Relaxed structures: Ba2CaCu2Tl2O8

Hydrostatic pressure was applied to Ba2CaCu2Tl2O8. The atoms and the lattice relaxed at each pressure.

Ba2CaCu2Tl2O8 (I4/mmm), relaxed in SG4 (VASP):
{"group": "I4/mmm", "cell": {"a": 3.826, "c": 29.732}, "sites": [["Ba", "4e", 0, 0, 0.1169], ["Ca", "2a", 0, 0, 0], ["Cu", "4e", 0, 0, 0.4494], ["O", "4e", 0, 0, 0.2189], ["O", "4e", 0, 0, 0.3557], ["O", "8g", 0, 0.5, 0.0522], ["Tl", "4e", 0, 0, 0.2882]]}

Ba2CaCu2Tl2O8 (I4/mmm), at 4 GPa, relaxed in r2SCAN (VASP):
{"group": "I4/mmm", "cell": {"a": 3.804, "c": 29.499}, "sites": [["Ba", "4e", 0, 0, 0.1177], ["Ca", "2a", 0, 0, 0], ["Cu", "4e", 0, 0, 0.4491], ["O", "4e", 0, 0, 0.2183], ["O", "4e", 0, 0, 0.3562], ["O", "8g", 0, 0.5, 0.0521], ["Tl", "4e", 0, 0, 0.2882]]}

Ba2CaCu2Tl2O8 (I4/mmm), at 4 GPa, relaxed in PBEsol (VASP):
{"group": "I4/mmm", "cell": {"a": 3.782, "c": 29.201}, "sites": [["Ba", "4e", 0, 0, 0.1179], ["Ca", "2a", 0, 0, 0], ["Cu", "4e", 0, 0, 0.4489], ["O", "4e", 0, 0, 0.2178], ["O", "4e", 0, 0, 0.3574], ["O", "8g", 0, 0.5, 0.0523], ["Tl", "4e", 0, 0, 0.2886]]}

Ba2CaCu2Tl2O8 (I4/mmm), at 4 GPa, relaxed in SG4 (VASP):
{"group": "I4/mmm", "cell": {"a": 3.785, "c": 29.188}, "sites": [["Ba", "4e", 0, 0, 0.1177], ["Ca", "2a", 0, 0, 0], ["Cu", "4e", 0, 0, 0.449], ["O", "4e", 0, 0, 0.2178], ["O", "4e", 0, 0, 0.3573], ["O", "8g", 0, 0.5, 0.0524], ["Tl", "4e", 0, 0, 0.2885]]}

Ba2CaCu2Tl2O8 (I4/mmm), at 8 GPa, relaxed in r2SCAN (VASP):
{"group": "I4/mmm", "cell": {"a": 3.769, "c": 29.086}, "sites": [["Ba", "4e", 0, 0, 0.1183], ["Ca", "2a", 0, 0, 0], ["Cu", "4e", 0, 0, 0.449], ["O", "4e", 0, 0, 0.2176], ["O", "4e", 0, 0, 0.3575], ["O", "8g", 0, 0.5, 0.0521], ["Tl", "4e", 0, 0, 0.2886]]}

Ba2CaCu2Tl2O8 (I4/mmm), at 8 GPa, relaxed in PBEsol (VASP):
{"group": "I4/mmm", "cell": {"a": 3.749, "c": 28.774}, "sites": [["Ba", "4e", 0, 0, 0.1184], ["Ca", "2a", 0, 0, 0], ["Cu", "4e", 0, 0, 0.4488], ["O", "4e", 0, 0, 0.2171], ["O", "4e", 0, 0, 0.3586], ["O", "8g", 0, 0.5, 0.0524], ["Tl", "4e", 0, 0, 0.2889]]}

Ba2CaCu2Tl2O8 (I4/mmm), at 8 GPa, relaxed in SG4 (VASP):
{"group": "I4/mmm", "cell": {"a": 3.751, "c": 28.76}, "sites": [["Ba", "4e", 0, 0, 0.1183], ["Ca", "2a", 0, 0, 0], ["Cu", "4e", 0, 0, 0.4488], ["O", "4e", 0, 0, 0.2171], ["O", "4e", 0, 0, 0.3586], ["O", "8g", 0, 0.5, 0.0524], ["Tl", "4e", 0, 0, 0.2889]]}

Ba2CaCu2Tl2O8 (I4/mmm), at 12 GPa, relaxed in r2SCAN (VASP):
{"group": "I4/mmm", "cell": {"a": 3.74, "c": 28.736}, "sites": [["Ba", "4e", 0, 0, 0.1187], ["Ca", "2a", 0, 0, 0], ["Cu", "4e", 0, 0, 0.4489], ["O", "4e", 0, 0, 0.217], ["O", "4e", 0, 0, 0.3585], ["O", "8g", 0, 0.5, 0.0522], ["Tl", "4e", 0, 0, 0.2888]]}

Ba2CaCu2Tl2O8 (I4/mmm), at 12 GPa, relaxed in PBEsol (VASP):
{"group": "I4/mmm", "cell": {"a": 3.72, "c": 28.416}, "sites": [["Ba", "4e", 0, 0, 0.1188], ["Ca", "2a", 0, 0, 0], ["Cu", "4e", 0, 0, 0.4487], ["O", "4e", 0, 0, 0.2165], ["O", "4e", 0, 0, 0.3597], ["O", "8g", 0, 0.5, 0.0524], ["Tl", "4e", 0, 0, 0.2892]]}

Ba2CaCu2Tl2O8 (I4/mmm), at 12 GPa, relaxed in SG4 (VASP):
{"group": "I4/mmm", "cell": {"a": 3.722, "c": 28.395}, "sites": [["Ba", "4e", 0, 0, 0.1187], ["Ca", "2a", 0, 0, 0], ["Cu", "4e", 0, 0, 0.4488], ["O", "4e", 0, 0, 0.2165], ["O", "4e", 0, 0, 0.3597], ["O", "8g", 0, 0.5, 0.0524], ["Tl", "4e", 0, 0, 0.2892]]}

Ba2CaCu2Tl2O8 (I4/mmm), at 16 GPa, relaxed in r2SCAN (VASP):
{"group": "I4/mmm", "cell": {"a": 3.714, "c": 28.426}, "sites": [["Ba", "4e", 0, 0, 0.1189], ["Ca", "2a", 0, 0, 0], ["Cu", "4e", 0, 0, 0.4488], ["O", "4e", 0, 0, 0.2166], ["O", "4e", 0, 0, 0.3594], ["O", "8g", 0, 0.5, 0.0522], ["Tl", "4e", 0, 0, 0.2891]]}

Ba2CaCu2Tl2O8 (I4/mmm), at 16 GPa, relaxed in PBEsol (VASP):
{"group": "I4/mmm", "cell": {"a": 3.695, "c": 28.104}, "sites": [["Ba", "4e", 0, 0, 0.119], ["Ca", "2a", 0, 0, 0], ["Cu", "4e", 0, 0, 0.4487], ["O", "4e", 0, 0, 0.2161], ["O", "4e", 0, 0, 0.3607], ["O", "8g", 0, 0.5, 0.0524], ["Tl", "4e", 0, 0, 0.2895]]}

Ba2CaCu2Tl2O8 (I4/mmm), at 16 GPa, relaxed in SG4 (VASP):
{"group": "I4/mmm", "cell": {"a": 3.696, "c": 28.077}, "sites": [["Ba", "4e", 0, 0, 0.119], ["Ca", "2a", 0, 0, 0], ["Cu", "4e", 0, 0, 0.4487], ["O", "4e", 0, 0, 0.216], ["O", "4e", 0, 0, 0.3607], ["O", "8g", 0, 0.5, 0.0524], ["Tl", "4e", 0, 0, 0.2895]]}
